Relaxed structures: LuAuIn

In LuAuIn, one Au atom in 9 (next to 3 In and 6 Lu) was replaced by Ga or Cd. All runs used one cell of 27 atoms, in which the atoms and the lattice relaxed.

LuAuIn (P31m), relaxed in r2SCAN:
{"group": "P31m", "cell": {"a": 7.675, "c": 3.844}, "sites": [["Au", "1a", 0, 0, 0.0003], ["Au", "2b", "1/3", "2/3", 0.4997], ["In", "3c", 0, 0.2653, 0.5002], ["Lu", "3c", 0, 0.5986, 0.9999]]}

LuAuIn (P31m), relaxed in PBEsol:
{"group": "P31m", "cell": {"a": 7.638, "c": 3.792}, "sites": [["Au", "1a", 0, 0, 0.0003], ["Au", "2b", "1/3", "2/3", 0.4997], ["In", "3c", 0, 0.2664, 0.5002], ["Lu", "3c", 0, 0.5995, 0.9999]]}

Ga substituting for Au (next to 3 In and 6 Lu) in LuAuIn (P31m), 1 in 9, relaxed in r2SCAN:
{"group": "R3", "cell": {"a": 12.997, "c": 12.101}, "sites": [["Au", "3a", 0, 0, 0.1549], ["Au", "3a", 0, 0, 0.8452], ["Au", "9b", 0, 0.3302, 0.5], ["Au", "9b", 0.0028, 0.6687, 0.3332], ["Ga", "3a", 0, 0, 0.5002], ["In", "9b", 0.0837, 0.8416, 0.5003], ["In", "9b", 0.0841, 0.5794, 0.8305], ["In", "9b", 0.0861, 0.5797, 0.5025], ["Lu", "9b", 0.1953, 0.4642, 0.6673], ["Lu", "9b", 0.1957, 0.0601, 0.3266], ["Lu", "9b", 0.1968, 0.0616, 0.6729]]}

Ga substituting for Au (next to 3 In and 6 Lu) in LuAuIn (P31m), 1 in 9, relaxed in PBEsol:
{"group": "R3", "cell": {"a": 12.988, "c": 11.84}, "sites": [["Au", "3a", 0, 0, 0.511], ["Au", "3a", 0, 0, 0.8223], ["Au", "9b", 0.0029, 0.3362, 0.8333], ["Au", "9b", 0.0031, 0.6689, 0.9999], ["Ga", "3a", 0, 0, 0.1671], ["In", "9b", 0.0845, 0.8429, 0.167], ["In", "9b", 0.0853, 0.5788, 0.4968], ["In", "9b", 0.087, 0.5792, 0.1694], ["Lu", "9b", 0.1957, 0.4637, 0.334], ["Lu", "9b", 0.1963, 0.0612, 0.9935], ["Lu", "9b", 0.1976, 0.0626, 0.3393]]}

Cd substituting for Au (next to 3 In and 6 Lu) in LuAuIn (P31m), 1 in 9, relaxed in r2SCAN:
{"group": "R3", "cell": {"a": 13.338, "c": 11.55}, "sites": [["Au", "3a", 0, 0, 0.4906], ["Au", "3a", 0, 0, 0.8431], ["Au", "9b", 0.0003, 0.3333, 0.8332], ["Au", "9b", 0.0009, 0.6697, 0.6667], ["Cd", "3a", 0, 0, 0.1659], ["In", "9b", 0.0871, 0.844, 0.8359], ["In", "9b", 0.0873, 0.8425, 0.1673], ["In", "9b", 0.0878, 0.8445, 0.497], ["Lu", "9b", 0.1945, 0.4591, 0.6632], ["Lu", "9b", 0.1955, 0.46, 0.0032], ["Lu", "9b", 0.1955, 0.0643, 0.6669]]}

Cd substituting for Au (next to 3 In and 6 Lu) in LuAuIn (P31m), 1 in 9, relaxed in PBEsol:
{"group": "R3", "cell": {"a": 13.274, "c": 11.387}, "sites": [["Au", "3a", 0, 0, 0.4898], ["Au", "3a", 0, 0, 0.8436], ["Au", "9b", 0, 0.3336, 0.4999], ["Au", "9b", 0.001, 0.6697, 0.6667], ["Cd", "3a", 0, 0, 0.1662], ["In", "9b", 0.0875, 0.8448, 0.8359], ["In", "9b", 0.0878, 0.8434, 0.1674], ["In", "9b", 0.0883, 0.8452, 0.4969], ["Lu", "9b", 0.1951, 0.459, 0.6634], ["Lu", "9b", 0.1955, 0.0647, 0.6668], ["Lu", "9b", 0.1959, 0.4597, 0.003]]}
